Relaxed structures from a DFT study of Se on O's site in HfO2 (P21/c)

They can include metastable forms and reference structures, such as a clean host or a free molecule. Learned potentials proposed many of the starting structures, and made any amorphous part.

A periodic cell (Hf24O47Se, charge +1, net moment 1 μB), relaxed in DD-RSH-CAM:
72
Lattice="5.9776 -5.1817 -5.2301 5.9776 5.1817 -5.2301 3.3847 0 10.4407" pbc="T T T"
O 8.492 0.887 -7.053
Hf 10.196 -0.198 -6.751
Hf 7.274 -2.766 -6.317
Hf 7.315 2.387 -6.344
O 8.988 -1.702 -6.035
O 10.733 1.342 -5.338
O 11.249 -1.278 -5.124
O 6.205 -1.249 -5.12
O 6.227 3.941 -5.15
O 8.011 -3.459 -4.386
O 7.989 1.783 -4.399
Hf 9.74 -2.38 -4.158
Hf 9.709 2.801 -4.126
Hf 6.863 0.22 -3.72
Hf 11.969 0.188 -3.749
O 8.58 -0.852 -3.446
O 5.39 -3.783 -2.753
O 10.393 1.297 -2.732
O 5.307 1.371 -2.742
O 10.883 -1.353 -2.53
O 5.717 -1.245 -2.528
O 5.811 3.864 -2.529
O 12.723 0.797 -1.857
O 7.556 0.784 -1.795
O 2.459 0.91 -1.823
Hf 9.321 -0.224 -1.557
Hf 14.458 -0.223 -1.6
Hf 4.154 -0.124 -1.545
Hf 6.243 -2.545 -1.052
Hf 6.487 2.374 -1.126
O 8.38 3.215 -0.95
Se 7.352 -4.804 -0.898
O 8.131 -1.792 -0.871
O 3.03 -1.681 -0.794
O 10.039 1.204 -0.119
O 4.888 1.296 -0.14
O 10.448 -1.279 0.08
O 5.284 -1.169 0.102
O 12.33 1.692 0.767
O 7.182 1.776 0.78
O 7.042 -3.253 0.928
Hf 8.939 2.777 1.033
Hf 8.889 -2.364 1.06
Hf 0.863 0.18 1.436
Hf 11.132 0.196 1.507
Hf 6.059 0.263 1.48
O 7.789 -0.781 1.731
O 12.865 -0.858 1.803
O 7.739 4.291 1.753
O 2.64 -0.778 1.862
O 9.532 -3.834 2.446
O 4.463 1.299 2.486
O 9.576 1.339 2.468
O 5.045 -1.422 2.651
O 10.028 -1.331 2.7
O 10.049 3.853 2.678
O 6.73 0.846 3.401
Hf 3.688 -0.311 3.686
Hf 8.467 -0.198 3.669
Hf 5.632 -2.897 4.108
Hf 5.603 2.407 4.128
O 7.326 -1.756 4.363
O 7.319 3.456 4.395
O 9.123 -3.935 5.062
O 4.091 1.233 5.088
O 9.129 1.265 5.069
O 4.589 -1.286 5.311
O 6.338 1.745 6.018
Hf 8.018 -2.358 6.275
Hf 8.038 2.808 6.285
Hf 5.149 0.236 6.73
O 6.844 -0.849 7.011

A periodic cell (Hf24O47Se), relaxed in DD-RSH-CAM:
72
Lattice="5.9776 -5.1817 -5.2301 5.9776 5.1817 -5.2301 3.3847 0 10.4407" pbc="T T T"
O 8.492 0.87 -7.052
Hf 10.23 -0.19 -6.779
Hf 7.283 -2.77 -6.31
Hf 7.325 2.381 -6.341
O 8.998 -1.696 -6.034
O 10.746 1.343 -5.339
O 6.227 3.925 -5.154
O 6.206 -1.256 -5.111
O 11.272 -1.255 -5.133
O 8.025 -3.464 -4.399
O 8.002 1.762 -4.405
Hf 9.756 -2.366 -4.163
Hf 9.728 2.792 -4.124
Hf 12.021 0.243 -3.783
Hf 6.865 0.21 -3.713
O 8.575 -0.87 -3.423
O 5.301 -3.805 -2.785
O 5.303 1.32 -2.752
O 10.4 1.296 -2.731
O 5.733 3.765 -2.588
O 5.73 -1.27 -2.512
O 10.889 -1.349 -2.533
O 7.566 0.796 -1.796
O 12.709 0.762 -1.825
O 2.467 0.903 -1.82
Hf 9.341 -0.221 -1.55
Hf 14.461 -0.224 -1.585
Hf 4.165 -0.129 -1.544
Se 7.322 -4.74 -1.174
Hf 6.496 2.392 -1.13
Hf 6.275 -2.533 -1.005
O 8.411 3.187 -0.932
O 3.044 -1.703 -0.812
O 8.124 -1.739 -0.813
O 10.042 1.2 -0.115
O 4.898 1.314 -0.147
O 10.45 -1.287 0.086
O 5.27 -1.143 0.124
O 12.31 1.707 0.767
O 7.168 1.807 0.8
Hf 8.944 2.778 1.037
O 6.992 -3.161 1.067
Hf 8.847 -2.37 1.091
Hf 0.882 0.169 1.46
Hf 11.13 0.189 1.506
Hf 6.051 0.273 1.499
O 7.807 -0.725 1.741
O 7.777 4.343 1.716
O 12.845 -0.865 1.776
O 2.663 -0.812 1.813
O 9.539 -3.84 2.464
O 4.459 1.307 2.49
O 9.579 1.343 2.479
O 5.037 -1.409 2.665
O 10.019 -1.335 2.71
O 10.053 3.85 2.685
O 6.724 0.846 3.42
Hf 3.646 -0.319 3.703
Hf 8.466 -0.194 3.676
Hf 5.633 -2.89 4.096
Hf 5.58 2.408 4.133
O 7.334 -1.767 4.351
O 7.323 3.432 4.374
O 9.126 -3.937 5.062
O 4.071 1.229 5.103
O 9.134 1.256 5.075
O 4.592 -1.285 5.32
O 6.323 1.738 6.019
Hf 8.015 -2.373 6.282
Hf 8.036 2.787 6.276
Hf 5.142 0.231 6.731
O 6.851 -0.848 7.009

A periodic cell (Hf24O47Se, charge -1, net moment 1 μB), relaxed in DD-RSH-CAM:
72
Lattice="5.9776 -5.1817 -5.2301 5.9776 5.1817 -5.2301 3.3847 0 10.4407" pbc="T T T"
O 8.497 0.886 -7.075
Hf 10.23 -0.206 -6.748
Hf 7.312 -2.818 -6.364
Hf 7.312 2.366 -6.343
O 9.003 -1.692 -6.022
O 10.679 1.275 -5.274
O 6.231 -1.291 -5.088
O 11.322 -1.28 -5.121
O 6.207 3.929 -5.14
O 8.174 -3.704 -4.733
O 8.001 1.735 -4.472
Hf 9.73 -2.43 -4.162
Hf 9.689 2.787 -4.095
Hf 6.864 0.23 -3.71
Hf 11.955 0.187 -3.73
O 8.58 -0.826 -3.459
O 5.302 1.353 -2.759
O 5.267 -3.842 -2.742
O 10.418 1.317 -2.716
O 5.703 -1.27 -2.463
O 10.886 -1.338 -2.514
O 5.789 3.853 -2.531
Se 8.236 -3.404 -2.088
O 2.529 0.953 -1.969
O 12.747 0.849 -1.853
O 7.667 0.999 -1.925
Hf 14.45 -0.219 -1.567
Hf 4.16 -0.157 -1.53
Hf 9.274 -0.241 -1.536
Hf 6.452 2.398 -1.125
Hf 6.204 -2.702 -0.953
O 2.996 -1.673 -0.786
O 8.156 3.523 -0.756
O 7.869 -1.272 -0.5
O 4.935 1.283 -0.194
O 10.012 1.208 -0.129
O 10.422 -1.329 0.072
O 5.202 -1.216 0.183
O 7.263 1.668 0.722
O 7.117 -3.431 0.819
O 12.321 1.661 0.776
Hf 8.843 -2.354 1.051
Hf 8.915 2.792 1.085
Hf 0.87 0.219 1.488
Hf 6.136 0.185 1.466
Hf 11.127 0.176 1.511
O 12.83 -0.91 1.808
O 7.708 4.275 1.805
O 2.539 -0.936 1.93
O 7.707 -0.995 1.984
O 4.701 1.268 2.387
O 9.538 -3.85 2.458
O 9.576 1.318 2.473
O 4.965 -1.399 2.741
O 10.049 -1.327 2.695
O 10.026 3.852 2.701
O 6.861 0.886 3.387
Hf 3.504 -0.362 3.713
Hf 8.489 -0.249 3.734
Hf 5.613 -2.879 4.141
Hf 5.612 2.345 4.08
O 7.29 3.476 4.403
O 7.286 -1.726 4.475
O 9.124 -3.92 5.092
O 4.125 1.158 5.103
O 9.139 1.25 5.089
O 4.527 -1.347 5.348
O 6.372 1.69 5.953
Hf 8.023 -2.373 6.324
Hf 8.031 2.802 6.278
Hf 5.156 0.217 6.702
O 6.824 -0.902 7.035

A periodic cell (Hf24O47Se, charge -2), relaxed in DD-RSH-CAM:
72
Lattice="5.9776 -5.1817 -5.2301 5.9776 5.1817 -5.2301 3.3847 0 10.4407" pbc="T T T"
O 8.501 0.89 -7.066
Hf 10.29 -0.19 -6.745
Hf 7.328 -2.823 -6.357
Hf 7.314 2.371 -6.335
O 9.021 -1.696 -6.037
O 10.638 1.275 -5.246
O 6.237 -1.282 -5.101
O 11.335 -1.317 -5.119
O 6.199 3.942 -5.132
O 8.171 -3.685 -4.722
O 7.983 1.76 -4.454
Hf 9.738 -2.421 -4.176
Hf 9.697 2.791 -4.09
Hf 11.971 0.189 -3.762
Hf 6.866 0.228 -3.714
O 8.598 -0.796 -3.487
O 5.197 -3.818 -2.76
O 5.294 1.327 -2.766
O 10.42 1.325 -2.708
O 5.766 3.791 -2.554
O 5.71 -1.284 -2.469
O 10.909 -1.323 -2.527
Se 8.283 -3.344 -2.098
O 2.533 0.938 -1.964
O 12.748 0.854 -1.854
O 7.66 0.976 -1.924
Hf 14.456 -0.208 -1.555
Hf 9.284 -0.252 -1.547
Hf 4.172 -0.18 -1.536
Hf 6.445 2.373 -1.124
Hf 6.217 -2.767 -0.963
O 2.994 -1.673 -0.782
O 8.166 3.446 -0.757
O 7.878 -1.26 -0.491
O 4.932 1.256 -0.195
O 10.011 1.199 -0.125
O 10.438 -1.327 0.066
O 5.209 -1.238 0.176
O 7.252 1.655 0.738
O 7.11 -3.389 0.846
O 12.308 1.678 0.768
Hf 8.85 -2.342 1.044
Hf 8.912 2.779 1.087
Hf 6.119 0.169 1.471
Hf 11.145 0.18 1.522
Hf 0.867 0.233 1.576
O 12.839 -0.9 1.791
O 7.73 4.293 1.786
O 2.528 -0.93 1.94
O 7.714 -0.982 1.984
O 4.712 1.283 2.382
O 9.542 -3.85 2.462
O 9.576 1.315 2.481
O 4.937 -1.38 2.749
O 10.053 -1.329 2.689
O 10.027 3.851 2.708
O 6.858 0.88 3.397
Hf 3.435 -0.342 3.72
Hf 8.492 -0.247 3.731
Hf 5.599 -2.874 4.133
Hf 5.605 2.347 4.074
O 7.293 3.469 4.386
O 7.278 -1.719 4.462
O 9.117 -3.903 5.095
O 4.114 1.165 5.114
O 9.137 1.25 5.087
O 4.51 -1.341 5.35
O 6.364 1.692 5.953
Hf 8.031 -2.37 6.31
Hf 8.036 2.802 6.272
Hf 5.151 0.215 6.702
O 6.82 -0.905 7.028

A periodic cell (Hf24O47Se, charge +1, net moment 1 μB), relaxed in HSE06:
72
Lattice="5.9776 -5.1817 -5.2301 5.9776 5.1817 -5.2301 3.3847 0 10.4407" pbc="T T T"
O 8.438 0.826 -6.983
Hf 10.146 -0.3 -6.736
Hf 7.289 -2.815 -6.265
Hf 7.303 2.391 -6.3
O 9.035 -1.804 -6.018
O 10.713 1.167 -5.273
O 11.365 -1.292 -5.132
O 6.249 -1.243 -5.084
O 6.205 3.932 -5.106
O 8.022 -3.468 -4.372
O 7.972 1.826 -4.344
Hf 9.78 -2.398 -4.111
Hf 9.718 2.856 -4.113
Hf 6.882 0.226 -3.693
Hf 12.035 0.213 -3.737
O 8.734 -0.65 -3.572
O 5.199 -3.876 -2.715
O 5.316 1.312 -2.709
O 10.479 1.424 -2.731
O 5.718 -1.358 -2.493
O 11.022 -1.258 -2.526
O 5.744 3.796 -2.515
O 2.469 0.854 -1.783
O 12.736 0.899 -1.828
O 7.39 -4.559 -1.668
Se 8.417 -2.214 -1.709
O 7.63 0.774 -1.739
Hf 9.531 0.04 -1.577
Hf 4.196 -0.185 -1.526
Hf 14.438 -0.204 -1.52
Hf 6.094 -2.907 -1.082
Hf 6.448 2.362 -1.077
O 8.225 3.36 -0.855
O 3.071 -1.755 -0.814
O 4.878 1.24 -0.096
O 10.045 1.343 -0.096
O 5.343 -1.285 0.11
O 10.39 -1.196 0.112
O 7.148 -3.359 0.747
O 7.183 1.755 0.827
O 12.304 1.752 0.812
Hf 8.912 2.815 1.089
Hf 8.934 -2.409 1.161
Hf 6.031 0.213 1.523
Hf 11.135 0.233 1.533
Hf 0.85 0.187 1.562
O 7.77 -0.855 1.737
O 12.812 -0.89 1.802
O 2.62 -0.8 1.805
O 7.789 4.386 1.752
O 9.539 -3.831 2.52
O 4.514 1.312 2.497
O 9.559 1.345 2.492
O 4.918 -1.297 2.734
O 10.045 -1.345 2.741
O 10.036 3.854 2.736
O 6.779 0.878 3.415
Hf 3.313 -0.219 3.722
Hf 8.503 -0.178 3.686
Hf 5.635 -2.722 4.143
Hf 5.579 2.389 4.119
O 7.343 -1.696 4.406
O 7.291 3.466 4.407
O 9.099 -3.92 5.133
O 3.976 1.271 5.128
O 9.12 1.259 5.113
O 4.497 -1.218 5.336
O 6.283 1.745 6.021
Hf 8.033 -2.353 6.31
Hf 8.029 2.789 6.303
Hf 5.14 0.216 6.756
O 6.851 -0.837 7.011

A periodic cell (Hf24O47Se, charge +1, net moment 1 μB), relaxed in DD-RSH-CAM:
72
Lattice="5.9776 -5.1817 -5.2301 5.9776 5.1817 -5.2301 3.3847 0 10.4407" pbc="T T T"
O 8.446 0.838 -6.999
Hf 10.143 -0.297 -6.738
Hf 7.293 -2.813 -6.263
Hf 7.305 2.392 -6.301
O 9.028 -1.79 -6.003
O 10.725 1.166 -5.278
O 11.356 -1.295 -5.129
O 6.24 -1.245 -5.076
O 6.194 3.928 -5.102
O 8.033 -3.483 -4.386
O 7.983 1.808 -4.364
Hf 9.784 -2.405 -4.116
Hf 9.717 2.853 -4.115
Hf 6.878 0.23 -3.693
Hf 12.039 0.212 -3.736
O 8.724 -0.666 -3.554
O 5.21 -3.877 -2.718
O 5.322 1.309 -2.713
O 10.488 1.423 -2.735
O 5.703 -1.358 -2.487
O 11.016 -1.249 -2.523
O 5.731 3.795 -2.513
O 7.642 0.803 -1.763
O 2.478 0.869 -1.798
O 12.745 0.914 -1.843
O 7.394 -4.556 -1.686
Se 8.416 -2.198 -1.72
Hf 9.533 0.054 -1.578
Hf 4.191 -0.185 -1.526
Hf 14.435 -0.202 -1.518
Hf 6.097 -2.91 -1.084
Hf 6.45 2.366 -1.076
O 3.061 -1.742 -0.799
O 8.216 3.375 -0.834
O 4.889 1.238 -0.101
O 10.055 1.349 -0.1
O 5.335 -1.29 0.113
O 10.375 -1.196 0.119
O 7.159 -3.368 0.732
O 7.191 1.74 0.812
O 12.312 1.741 0.797
Hf 8.909 2.813 1.09
Hf 8.935 -2.415 1.17
Hf 6.034 0.209 1.525
Hf 11.137 0.231 1.532
Hf 0.854 0.182 1.562
O 7.761 -0.871 1.754
O 12.802 -0.902 1.816
O 2.612 -0.817 1.819
O 7.781 4.373 1.769
O 9.549 -3.835 2.518
O 4.526 1.312 2.493
O 9.567 1.341 2.488
O 4.908 -1.295 2.739
O 10.034 -1.344 2.748
O 10.026 3.856 2.741
O 6.787 0.89 3.4
Hf 3.309 -0.219 3.725
Hf 8.5 -0.176 3.687
Hf 5.638 -2.718 4.143
Hf 5.58 2.392 4.118
O 7.335 -1.682 4.423
O 7.281 3.48 4.423
O 9.11 -3.918 5.13
O 3.987 1.272 5.128
O 9.128 1.262 5.108
O 4.488 -1.22 5.342
O 6.291 1.732 6.005
Hf 8.03 -2.355 6.312
Hf 8.024 2.788 6.303
Hf 5.144 0.214 6.756
O 6.841 -0.85 7.026
